Relaxed structures: Sr3Ti2O7

In Sr3Ti2O7, one Ti atom in 8 was replaced by Mg, Ag or Au. All runs used one cell of 48 atoms, in which the atoms and the lattice relaxed.

Mg substituting for Ti in Sr3Ti2O7 (I4/mmm), 1 in 8, spin-polarized, relaxed in r2SCAN:
48
Lattice="-0.0041 -7.8382 -0.0209 7.8382 0.0041 0.0209 -1.9335 -1.9335 10.1603" pbc="T T T"
O 1.953 -5.881 -0.001
O 5.869 -1.965 0.113
O 1.976 -7.835 1.941
O 5.89 -7.786 1.907
O -0.001 -5.858 1.941
Ti 1.955 -5.879 1.95
O 3.933 -5.859 1.947
O 1.975 -3.901 1.947
Ti 5.871 -1.963 1.949
O 0.048 -1.944 1.907
Ti 5.882 -5.858 2.035
O 5.895 -3.905 2.018
Ti 1.977 -1.952 2.035
O 3.929 -1.939 2.018
Sr -0.005 -7.839 3.73
Sr 3.933 -7.816 3.73
Sr 0.018 -3.901 3.73
Sr 3.901 -3.934 3.74
O 1.961 -5.873 3.91
O 5.876 -5.886 3.946
O 1.948 -1.959 3.946
O 5.942 -1.892 3.968
O 0.021 -7.813 6.198
O 3.937 -7.772 6.205
O 3.845 -3.989 6.178
O 0.062 -3.897 6.205
Sr 1.984 -5.85 6.413
Sr 5.873 -1.961 6.448
Sr 5.842 -5.848 6.454
Sr 1.986 -1.992 6.454
Ti 3.92 -7.874 8.129
Ti 0.006 -7.828 8.111
Ti -0.04 -3.914 8.129
O 1.965 -7.828 8.185
O 5.906 -7.822 8.185
O 0.006 -5.869 8.185
O 5.956 -3.892 8.249
O 0.012 -1.928 8.185
O 3.943 -1.878 8.249
O 3.937 -5.909 8.273
O 1.925 -3.897 8.273
Mg 3.948 -3.886 8.266
Sr 1.967 -9.759 10.12
O 3.95 -7.71 10.14
Sr -1.925 -5.867 10.12
Sr 1.964 -5.87 10.12
O 0.124 -3.884 10.14
Sr 5.907 -1.927 10.145

Mg substituting for Ti in Sr3Ti2O7 (I4/mmm), 1 in 8, spin-polarized, relaxed in PBEsol:
48
Lattice="0 -7.7985 -0.0019 7.7985 0 0.0019 -1.9472 -1.9472 10.1174" pbc="T T T"
O 1.942 -5.856 0.008
O 5.856 -5.843 0.023
O 1.956 -1.943 0.023
O 5.849 -1.95 0.099
O 3.901 -5.853 1.939
O 1.946 -3.898 1.939
O 1.949 -7.8 1.952
O 5.852 -7.789 1.965
Ti 1.947 -5.851 1.95
Ti 5.851 -5.85 1.988
O -0.001 -5.85 1.952
O 5.855 -3.905 1.973
O 0.009 -1.947 1.965
Ti 1.948 -1.947 1.988
O 3.893 -1.944 1.973
Ti 5.849 -1.95 1.959
Sr 0.001 -7.798 3.736
Sr 3.899 -7.793 3.722
Sr 0.005 -3.9 3.722
Sr 3.892 -3.906 3.704
O 5.847 -5.856 3.929
O 1.952 -5.847 3.913
O 1.943 -1.952 3.929
O 5.861 -1.937 3.948
O 3.896 -3.902 6.08
O 0.011 -7.788 6.186
O 3.893 -7.792 6.179
O 0.006 -3.905 6.179
Sr 2.006 -5.792 6.4
Sr 5.793 -5.79 6.409
Sr 2.008 -2.006 6.409
Sr 5.793 -2.005 6.406
Ti 0.002 -7.796 8.076
Ti 3.9 -7.799 8.108
Ti 0 -3.899 8.108
O 1.939 -7.796 8.179
O 5.863 -7.796 8.166
O 0.002 -5.859 8.179
O 3.901 -5.904 8.205
O 1.895 -3.897 8.205
Mg 3.902 -3.896 8.18
O 5.91 -3.898 8.207
O 0.003 -1.936 8.166
O 3.901 -1.889 8.207
Sr 1.963 -5.836 10.069
Sr 5.841 -5.836 10.072
Sr 1.962 -1.958 10.072
Sr 5.84 -1.958 10.073

Ag substituting for Ti in Sr3Ti2O7 (I4/mmm), 1 in 8, relaxed in r2SCAN:
48
Lattice="-0.0002 -7.8441 -0.0003 7.8441 0.0002 0.0003 -1.9607 -1.9607 10.1653" pbc="T T T"
O 1.958 -5.885 0.008
O 5.885 -5.876 0.019
Sr 0 -3.923 -0.001
O 1.968 -1.958 0.019
O 5.874 -1.97 0.017
Sr 0.001 0.001 0
Sr 3.921 0 -0.001
O 1.961 -7.843 1.957
O 5.883 -7.849 1.964
O 0.001 -5.883 1.957
Ti 1.959 -5.885 1.969
O 3.921 -5.882 1.954
Ti 5.884 -5.884 1.978
O 1.962 -3.923 1.954
O 5.882 -3.917 1.976
O -0.005 -1.961 1.964
Ti 1.96 -1.96 1.978
O 3.927 -1.962 1.976
Ti 5.884 -1.96 2.041
Sr 0.014 -7.83 3.743
Sr 3.908 -7.828 3.745
Sr 0.016 -3.936 3.745
Sr 3.905 -3.939 3.722
O 1.962 -5.882 3.935
O 5.882 -5.889 3.936
O 1.955 -1.962 3.936
O 5.89 -1.954 3.938
O 3.921 -7.851 6.215
O 0.001 -7.843 6.226
O -0.007 -3.923 6.215
O 3.928 -3.916 6.153
Sr 1.956 -5.888 6.423
Sr 5.889 -5.886 6.419
Sr 1.958 -1.955 6.419
Sr 5.887 -1.957 6.432
Ti 0.001 -7.843 8.177
O 1.953 -7.844 8.215
Ti 3.922 -7.843 8.171
O 5.891 -7.844 8.211
O 3.922 -5.958 8.199
O 0 -5.891 8.215
Ti 0.001 -3.922 8.171
O 1.886 -3.922 8.199
Ag 3.922 -3.922 8.18
O 5.958 -3.92 8.215
O 0 -1.953 8.211
O 3.924 -1.886 8.215
Sr 1.961 -5.883 10.162

Ag substituting for Ti in Sr3Ti2O7 (I4/mmm), 1 in 8, relaxed in PBEsol:
48
Lattice="-0.0003 -7.809 -0.0005 7.809 0.0003 0.0005 -1.9517 -1.9517 10.0996" pbc="T T T"
Sr 0.005 -7.804 0.001
Sr 3.899 -7.806 0
O 1.945 -5.864 0.007
O 5.864 -5.839 0.018
Sr 0.003 -3.909 0
O 5.835 -1.974 0.022
O 1.97 -1.944 0.018
O 5.857 -7.812 1.945
O 3.904 -5.854 1.939
O 1.954 -3.905 1.939
O -0.003 -1.951 1.945
O 1.953 -7.807 1.95
O 0.002 -5.856 1.95
Ti 1.949 -5.86 1.965
Ti 5.856 -5.857 1.971
O 5.856 -3.9 1.976
Ti 1.951 -1.953 1.971
O 3.909 -1.953 1.976
Ti 5.857 -1.952 2.025
Sr 0.01 -7.798 3.716
Sr 3.894 -7.794 3.719
Sr 0.015 -3.915 3.719
Sr 3.887 -3.921 3.7
O 1.958 -5.851 3.921
O 5.852 -5.87 3.922
O 1.939 -1.957 3.922
O 5.872 -1.937 3.922
O 3.92 -3.888 6.1
O 0.007 -7.802 6.174
O 3.898 -7.826 6.163
O -0.018 -3.911 6.163
Sr 1.945 -5.864 6.381
Sr 5.866 -5.857 6.377
Sr 1.952 -1.943 6.377
Sr 5.859 -1.949 6.39
Ti 0 -7.808 8.119
Ti 3.905 -7.807 8.114
O 3.905 -5.928 8.131
Ti 0.001 -3.904 8.114
O 1.88 -3.904 8.131
Ag 3.905 -3.904 8.124
O 1.945 -7.808 8.164
O 5.865 -7.809 8.151
O 0 -5.863 8.164
O 5.929 -3.902 8.173
O 0 -1.944 8.151
O 3.907 -1.879 8.173
Sr 1.949 -5.86 10.098

Au substituting for Ti in Sr3Ti2O7 (I4/mmm), 1 in 8, spin-polarized, relaxed in r2SCAN:
48
Lattice="-0.001 -7.8493 -0.0013 7.8644 0.001 0.0012 -1.9648 -1.961 10.161" pbc="T T T"
Sr 0.011 -7.834 0.004
Sr 3.92 -7.837 0.004
O 1.954 -5.895 0.005
O 5.911 -5.844 0.017
Sr 0.008 -3.929 0.004
Sr 3.921 -3.929 0.002
O 5.86 -2.001 0.013
O 1.999 -1.945 0.022
O 5.899 -7.847 1.936
O 3.931 -5.88 1.942
O 1.969 -3.922 1.943
O -0.003 -1.957 1.941
O 1.967 -7.841 1.963
O 0.004 -5.882 1.961
Ti 1.962 -5.884 1.978
Ti 5.896 -5.881 1.973
O 5.898 -3.914 1.997
Ti 1.965 -1.956 1.973
O 3.939 -1.957 1.995
Ti 5.898 -1.956 2.032
Sr 0.005 -7.838 3.733
Sr 3.926 -7.831 3.74
Sr 0.014 -3.924 3.739
Sr 3.915 -3.934 3.721
O 1.976 -5.873 3.932
O 5.889 -5.909 3.931
O 1.943 -1.967 3.932
O 5.925 -1.927 3.93
O 3.961 -3.888 6.147
O 3.921 -7.88 6.209
O 0.012 -7.831 6.218
O -0.033 -3.932 6.203
Sr 1.944 -5.897 6.414
Sr 5.92 -5.884 6.409
Sr 1.959 -1.939 6.409
Sr 5.909 -1.948 6.423
Ti 0 -7.843 8.176
O 1.96 -7.844 8.217
Ti 3.933 -7.842 8.163
O 5.907 -7.841 8.196
O 3.93 -5.955 8.153
O 0.003 -5.893 8.219
Ti 0.002 -3.917 8.164
O 1.876 -3.917 8.158
Au 3.933 -3.918 8.173
O 5.99 -3.918 8.237
O -0.001 -1.945 8.196
O 3.937 -1.882 8.243
